Relaxed structures: AgBr

In AgBr, every Ag atom was replaced by Li, Na or K. Each began in the structure of AgBr, and the atoms and the lattice relaxed within its symmetry.

AgBr (Fm-3m), relaxed in r2SCAN+rVV10 (VASP):
{"group": "Fm-3m", "cell": {"a": 5.74}, "sites": [["Ag", "4a", 0, 0, 0], ["Br", "4b", 0, 0, 0.5]]}

LiBr (Fm-3m), relaxed in r2SCAN+rVV10 (VASP):
{"group": "Fm-3m", "cell": {"a": 5.44}, "sites": [["Br", "4b", 0, 0, 0.5], ["Li", "4a", 0, 0, 0]]}

NaBr (Fm-3m), held on the lattice of AgBr, relaxed in PBEsol (VASP):
{"group": "Fm-3m", "cell": {"a": 5.673}, "sites": [["Br", "4b", 0, 0, 0.5], ["Na", "4a", 0, 0, 0]]}

NaBr (Fm-3m), held on the lattice of AgBr, relaxed in PBE (ABINIT):
{"group": "Fm-3m", "cell": {"a": 5.841}, "sites": [["Br", "4b", 0, 0, 0.5], ["Na", "4a", 0, 0, 0]]}

NaBr (Fm-3m), held on the lattice of AgBr, relaxed in r2SCAN+rVV10 (VASP):
{"group": "Fm-3m", "cell": {"a": 5.739}, "sites": [["Br", "4b", 0, 0, 0.5], ["Na", "4a", 0, 0, 0]]}
